Relaxed structures: HfTi3O8

In HfTi3O8, one O atom in 32 (site 2 of 3) was replaced by N, F or S. All runs used one cell of 48 atoms, in which the atoms and the lattice relaxed.

HfTi3O8 (Immm), relaxed in CAM-B3LYP:
{"group": "Immm", "cell": {"a": 6.042, "b": 6.543, "c": 6.605}, "sites": [["Hf", "2d", 0, 0.5, 0], ["O", "4i", 0, 0, 0.1912], ["O", "4j", 0, 0.5, 0.3126], ["O", "8n", 0.235, 0.1994, 0.5], ["Ti", "2c", 0, 0, 0.5], ["Ti", "4e", 0.2491, 0.5, 0.5]]}

N substituting for O (site 2 of 3) in HfTi3O8 (Immm), 1 in 32, spin-polarized, relaxed in r2SCAN:
{"group": "Fmm2", "cell": {"a": 12.122, "b": 13.096, "c": 13.326}, "sites": [["Hf", "4a", 0, 0, 0.1292], ["Hf", "4a", 0, 0, 0.6198], ["Hf", "8b", 0.25, 0.25, 0.3786], ["N", "4a", 0, 0, 0.9678], ["O", "4a", 0, 0, 0.2823], ["O", "4a", 0, 0, 0.4687], ["O", "4a", 0, 0, 0.7767], ["O", "8b", 0.25, 0.25, 0.0317], ["O", "8b", 0.25, 0.25, 0.2209], ["O", "8c", 0, 0.2492, 0.528], ["O", "8c", 0, 0.25, 0.719], ["O", "8d", 0.2453, 0, 0.279], ["O", "8d", 0.248, 0, 0.4715], ["O", "16e", 0.1178, 0.151, 0.3752], ["O", "16e", 0.1178, 0.1493, 0.8756], ["O", "16e", 0.1315, 0.1002, 0.1244], ["O", "16e", 0.1323, 0.0997, 0.6254], ["Ti", "8c", 0, 0.2489, 0.3845], ["Ti", "8d", 0.1238, 0, 0.867], ["Ti", "8d", 0.126, 0, 0.3725], ["Ti", "8d", 0.2495, 0, 0.1153], ["Ti", "16e", 0.1257, 0.2498, 0.6293]]}

N substituting for O (site 2 of 3) in HfTi3O8 (Immm), 1 in 32, spin-polarized, relaxed in PBEsol:
{"group": "Fmm2", "cell": {"a": 12.066, "b": 13.088, "c": 13.282}, "sites": [["Hf", "4a", 0, 0, 0.1286], ["Hf", "4a", 0, 0, 0.6198], ["Hf", "8b", 0.25, 0.25, 0.3785], ["N", "4a", 0, 0, 0.9674], ["O", "4a", 0, 0, 0.2819], ["O", "4a", 0, 0, 0.4683], ["O", "4a", 0, 0, 0.7767], ["O", "8b", 0.25, 0.25, 0.0319], ["O", "8b", 0.25, 0.25, 0.2211], ["O", "8c", 0, 0.2489, 0.5288], ["O", "8c", 0, 0.2499, 0.7201], ["O", "8d", 0.2452, 0, 0.2776], ["O", "8d", 0.2481, 0, 0.471], ["O", "16e", 0.1176, 0.1492, 0.876], ["O", "16e", 0.1176, 0.1509, 0.3751], ["O", "16e", 0.1315, 0.1004, 0.124], ["O", "16e", 0.1325, 0.0998, 0.6253], ["Ti", "8c", 0, 0.2486, 0.3831], ["Ti", "8d", 0.1235, 0, 0.8682], ["Ti", "8d", 0.1265, 0, 0.3726], ["Ti", "8d", 0.2498, 0, 0.1172], ["Ti", "16e", 0.1254, 0.25, 0.6289]]}

N substituting for O (site 2 of 3) in HfTi3O8 (Immm), 1 in 32, spin-polarized, relaxed in HSE06:
{"group": "Fmm2", "cell": {"a": 12.099, "b": 13.043, "c": 13.354}, "sites": [["Hf", "4a", 0, 0, 0.1292], ["Hf", "4a", 0, 0, 0.6194], ["Hf", "8b", 0.25, 0.25, 0.3791], ["N", "4a", 0, 0, 0.9674], ["O", "4a", 0, 0, 0.2828], ["O", "4a", 0, 0, 0.4685], ["O", "4a", 0, 0, 0.7771], ["O", "8b", 0.25, 0.25, 0.0321], ["O", "8b", 0.25, 0.25, 0.2204], ["O", "8c", 0, 0.2493, 0.5278], ["O", "8c", 0, 0.2499, 0.2163], ["O", "8d", 0.2453, 0, 0.2815], ["O", "8d", 0.2479, 0, 0.4716], ["O", "16e", 0.1173, 0.1512, 0.3754], ["O", "16e", 0.1173, 0.1494, 0.8756], ["O", "16e", 0.132, 0.0999, 0.1245], ["O", "16e", 0.1328, 0.0996, 0.6253], ["Ti", "8c", 0, 0.2491, 0.3879], ["Ti", "8d", 0.1235, 0, 0.866], ["Ti", "8d", 0.1255, 0, 0.3719], ["Ti", "8d", 0.2493, 0, 0.1119], ["Ti", "16e", 0.1262, 0.2497, 0.63]]}

N substituting for O (site 2 of 3) in HfTi3O8 (Immm), 1 in 32, spin-polarized, relaxed in CAM-B3LYP:
{"group": "Fmm2", "cell": {"a": 12.112, "b": 13.039, "c": 13.399}, "sites": [["Hf", "4a", 0, 0, 0.1292], ["Hf", "4a", 0, 0, 0.619], ["Hf", "8b", 0.25, 0.25, 0.3793], ["N", "4a", 0, 0, 0.9673], ["O", "4a", 0, 0, 0.2828], ["O", "4a", 0, 0, 0.4686], ["O", "4a", 0, 0, 0.7772], ["O", "8b", 0.25, 0.25, 0.0321], ["O", "8b", 0.25, 0.25, 0.2202], ["O", "8c", 0, 0.2495, 0.5273], ["O", "8c", 0, 0.2499, 0.2147], ["O", "8d", 0.2451, 0, 0.2831], ["O", "8d", 0.2478, 0, 0.4722], ["O", "16e", 0.1172, 0.1512, 0.3755], ["O", "16e", 0.1173, 0.1494, 0.8755], ["O", "16e", 0.1321, 0.0999, 0.1245], ["O", "16e", 0.1329, 0.0996, 0.6253], ["Ti", "8c", 0, 0.2491, 0.3896], ["Ti", "8d", 0.123, 0, 0.8655], ["Ti", "8d", 0.1253, 0, 0.3713], ["Ti", "8d", 0.2492, 0, 0.1099], ["Ti", "16e", 0.1266, 0.2496, 0.6305]]}

F substituting for O (site 2 of 3) in HfTi3O8 (Immm), 1 in 32, spin-polarized, relaxed in r2SCAN:
{"group": "Fmm2", "cell": {"a": 12.136, "b": 13.084, "c": 13.317}, "sites": [["F", "4a", 0, 0, 0.9733], ["Hf", "4a", 0, 0, 0.1334], ["Hf", "4a", 0, 0, 0.6281], ["Hf", "8b", 0.25, 0.25, 0.3774], ["O", "4a", 0, 0, 0.2825], ["O", "4a", 0, 0, 0.4717], ["O", "4a", 0, 0, 0.7826], ["O", "8b", 0.25, 0.25, 0.031], ["O", "8b", 0.25, 0.25, 0.2201], ["O", "8c", 0, 0.2499, 0.7191], ["O", "8c", 0, 0.2499, 0.5277], ["O", "8d", 0.2487, 0, 0.2775], ["O", "8d", 0.2489, 0, 0.9691], ["O", "16e", 0.1179, 0.1503, 0.3757], ["O", "16e", 0.1184, 0.1486, 0.8755], ["O", "16e", 0.131, 0.0992, 0.1231], ["O", "16e", 0.1321, 0.0993, 0.6244], ["Ti", "8c", 0, 0.2489, 0.8824], ["Ti", "8d", 0.1219, 0, 0.3788], ["Ti", "8d", 0.1346, 0, 0.8628], ["Ti", "8d", 0.2491, 0, 0.1152], ["Ti", "16e", 0.1255, 0.2496, 0.6278]]}

F substituting for O (site 2 of 3) in HfTi3O8 (Immm), 1 in 32, spin-polarized, relaxed in PBEsol:
{"group": "Fmm2", "cell": {"a": 12.081, "b": 13.072, "c": 13.28}, "sites": [["F", "4a", 0, 0, 0.9735], ["Hf", "4a", 0, 0, 0.1336], ["Hf", "4a", 0, 0, 0.6285], ["Hf", "8b", 0.25, 0.25, 0.3765], ["O", "4a", 0, 0, 0.283], ["O", "4a", 0, 0, 0.4719], ["O", "4a", 0, 0, 0.783], ["O", "8b", 0.25, 0.25, 0.0309], ["O", "8b", 0.25, 0.25, 0.22], ["O", "8c", 0, 0.2499, 0.5284], ["O", "8c", 0, 0.2499, 0.7203], ["O", "8d", 0.2481, 0, 0.2777], ["O", "8d", 0.2489, 0, 0.9693], ["O", "16e", 0.1177, 0.1501, 0.3759], ["O", "16e", 0.1183, 0.1485, 0.8754], ["O", "16e", 0.1312, 0.0993, 0.1233], ["O", "16e", 0.1324, 0.0994, 0.6247], ["Ti", "8c", 0, 0.2489, 0.8799], ["Ti", "8d", 0.1222, 0, 0.3791], ["Ti", "8d", 0.1348, 0, 0.8632], ["Ti", "8d", 0.2491, 0, 0.1159], ["Ti", "16e", 0.1251, 0.2496, 0.6268]]}

F substituting for O (site 2 of 3) in HfTi3O8 (Immm), 1 in 32, spin-polarized, relaxed in HSE06:
{"group": "Fmm2", "cell": {"a": 12.106, "b": 13.036, "c": 13.421}, "sites": [["F", "4a", 0, 0, 0.974], ["Hf", "4a", 0, 0, 0.1322], ["Hf", "4a", 0, 0, 0.6301], ["Hf", "8b", 0.25, 0.25, 0.3782], ["O", "4a", 0, 0, 0.2791], ["O", "4a", 0, 0, 0.4761], ["O", "4a", 0, 0, 0.7838], ["O", "8b", 0.25, 0.25, 0.0313], ["O", "8b", 0.25, 0.25, 0.2194], ["O", "8c", 0, 0.2494, 0.7144], ["O", "8c", 0, 0.2495, 0.0275], ["O", "8d", 0.2472, 0, 0.9703], ["O", "8d", 0.2476, 0, 0.7784], ["O", "16e", 0.1168, 0.1517, 0.3755], ["O", "16e", 0.1179, 0.1491, 0.8757], ["O", "16e", 0.132, 0.0993, 0.1231], ["O", "16e", 0.1328, 0.0996, 0.624], ["Ti", "8c", 0, 0.2485, 0.8886], ["Ti", "8d", 0.116, 0, 0.3781], ["Ti", "8d", 0.1359, 0, 0.862], ["Ti", "8d", 0.2489, 0, 0.1092], ["Ti", "16e", 0.1264, 0.2493, 0.6291]]}

F substituting for O (site 2 of 3) in HfTi3O8 (Immm), 1 in 32, spin-polarized, relaxed in CAM-B3LYP:
{"group": "Fmm2", "cell": {"a": 12.118, "b": 13.047, "c": 13.423}, "sites": [["F", "4a", 0, 0, 0.9751], ["Hf", "4a", 0, 0, 0.1327], ["Hf", "4a", 0, 0, 0.6316], ["Hf", "8b", 0.25, 0.25, 0.3725], ["O", "4a", 0, 0, 0.2802], ["O", "4a", 0, 0, 0.4776], ["O", "4a", 0, 0, 0.7853], ["O", "8b", 0.25, 0.25, 0.0317], ["O", "8b", 0.25, 0.25, 0.2194], ["O", "8c", 0, 0.249, 0.7245], ["O", "8c", 0, 0.2497, 0.037], ["O", "8d", 0.2466, 0, 0.7811], ["O", "8d", 0.2476, 0, 0.9726], ["O", "16e", 0.1167, 0.1517, 0.3769], ["O", "16e", 0.118, 0.1493, 0.8772], ["O", "16e", 0.132, 0.0992, 0.1245], ["O", "16e", 0.1327, 0.0996, 0.6254], ["Ti", "8c", 0, 0.2484, 0.864], ["Ti", "8d", 0.1149, 0, 0.3798], ["Ti", "8d", 0.1357, 0, 0.8641], ["Ti", "8d", 0.2488, 0, 0.1106], ["Ti", "16e", 0.1264, 0.2491, 0.6216]]}

S substituting for O (site 2 of 3) in HfTi3O8 (Immm), 1 in 32, relaxed in r2SCAN:
{"group": "Fmm2", "cell": {"a": 12.138, "b": 13.053, "c": 13.776}, "sites": [["Hf", "4a", 0, 0, 0.1519], ["Hf", "4a", 0, 0, 0.62], ["Hf", "8b", 0.25, 0.25, 0.3784], ["O", "4a", 0, 0, 0.2944], ["O", "4a", 0, 0, 0.4741], ["O", "4a", 0, 0, 0.7734], ["O", "8b", 0.25, 0.25, 0.029], ["O", "8b", 0.25, 0.25, 0.2179], ["O", "8c", 0, 0.2471, 0.0253], ["O", "8c", 0, 0.2488, 0.2088], ["O", "8d", 0.2387, 0, 0.2852], ["O", "8d", 0.2495, 0, 0.4717], ["O", "16e", 0.1166, 0.1513, 0.3788], ["O", "16e", 0.12, 0.1514, 0.8641], ["O", "16e", 0.1326, 0.0987, 0.1304], ["O", "16e", 0.1334, 0.099, 0.625], ["S", "4a", 0, 0, 0.9757], ["Ti", "8c", 0, 0.2478, 0.8928], ["Ti", "8d", 0.1259, 0, 0.3811], ["Ti", "8d", 0.1283, 0, 0.8526], ["Ti", "8d", 0.2475, 0, 0.1063], ["Ti", "16e", 0.1276, 0.2497, 0.1298]]}

S substituting for O (site 2 of 3) in HfTi3O8 (Immm), 1 in 32, relaxed in PBEsol:
{"group": "Fmm2", "cell": {"a": 12.079, "b": 13.034, "c": 13.745}, "sites": [["Hf", "4a", 0, 0, 0.1521], ["Hf", "4a", 0, 0, 0.6201], ["Hf", "8b", 0.25, 0.25, 0.3787], ["O", "4a", 0, 0, 0.2948], ["O", "4a", 0, 0, 0.4743], ["O", "4a", 0, 0, 0.7737], ["O", "8b", 0.25, 0.25, 0.029], ["O", "8b", 0.25, 0.25, 0.2179], ["O", "8c", 0, 0.2468, 0.0258], ["O", "8c", 0, 0.249, 0.2094], ["O", "8d", 0.2381, 0, 0.2846], ["O", "8d", 0.2494, 0, 0.9712], ["O", "16e", 0.1163, 0.1513, 0.379], ["O", "16e", 0.1197, 0.1512, 0.8639], ["O", "16e", 0.1326, 0.0988, 0.13], ["O", "16e", 0.1337, 0.099, 0.6249], ["S", "4a", 0, 0, 0.9758], ["Ti", "8c", 0, 0.2475, 0.8928], ["Ti", "8d", 0.1263, 0, 0.3813], ["Ti", "8d", 0.1287, 0, 0.8526], ["Ti", "8d", 0.2475, 0, 0.1062], ["Ti", "16e", 0.1273, 0.2497, 0.1298]]}

S substituting for O (site 2 of 3) in HfTi3O8 (Immm), 1 in 32, relaxed in HSE06:
{"group": "Fmm2", "cell": {"a": 12.103, "b": 13.005, "c": 13.85}, "sites": [["Hf", "4a", 0, 0, 0.1525], ["Hf", "4a", 0, 0, 0.6206], ["Hf", "8b", 0.25, 0.25, 0.3781], ["O", "4a", 0, 0, 0.295], ["O", "4a", 0, 0, 0.4744], ["O", "4a", 0, 0, 0.7741], ["O", "8b", 0.25, 0.25, 0.029], ["O", "8b", 0.25, 0.25, 0.2168], ["O", "8c", 0, 0.2471, 0.0253], ["O", "8c", 0, 0.2491, 0.2052], ["O", "8d", 0.239, 0, 0.2886], ["O", "8d", 0.2493, 0, 0.4715], ["O", "16e", 0.1161, 0.1515, 0.3795], ["O", "16e", 0.1194, 0.1516, 0.8646], ["O", "16e", 0.1331, 0.0984, 0.13], ["O", "16e", 0.1341, 0.0987, 0.6243], ["S", "4a", 0, 0, 0.976], ["Ti", "8c", 0, 0.2474, 0.8956], ["Ti", "8d", 0.1251, 0, 0.3815], ["Ti", "8d", 0.1279, 0, 0.8533], ["Ti", "8d", 0.2473, 0, 0.1034], ["Ti", "16e", 0.1282, 0.2497, 0.1294]]}

S substituting for O (site 2 of 3) in HfTi3O8 (Immm), 1 in 32, relaxed in CAM-B3LYP:
{"group": "Fmm2", "cell": {"a": 12.12, "b": 13.01, "c": 13.874}, "sites": [["Hf", "4a", 0, 0, 0.1523], ["Hf", "4a", 0, 0, 0.6205], ["Hf", "8b", 0.25, 0.25, 0.378], ["O", "4a", 0, 0, 0.2948], ["O", "4a", 0, 0, 0.4742], ["O", "4a", 0, 0, 0.7741], ["O", "8b", 0.25, 0.25, 0.0292], ["O", "8b", 0.25, 0.25, 0.2167], ["O", "8c", 0, 0.2472, 0.0245], ["O", "8c", 0, 0.249, 0.2041], ["O", "8d", 0.2394, 0, 0.2896], ["O", "8d", 0.2485, 0, 0.4722], ["O", "16e", 0.1163, 0.1514, 0.3794], ["O", "16e", 0.1193, 0.1516, 0.8649], ["O", "16e", 0.1333, 0.0984, 0.1301], ["O", "16e", 0.134, 0.0988, 0.6242], ["S", "4a", 0, 0, 0.9757], ["Ti", "8c", 0, 0.2478, 0.8959], ["Ti", "8d", 0.1249, 0, 0.3813], ["Ti", "8d", 0.1275, 0, 0.8534], ["Ti", "8d", 0.2475, 0, 0.1032], ["Ti", "16e", 0.1285, 0.2497, 0.1295]]}
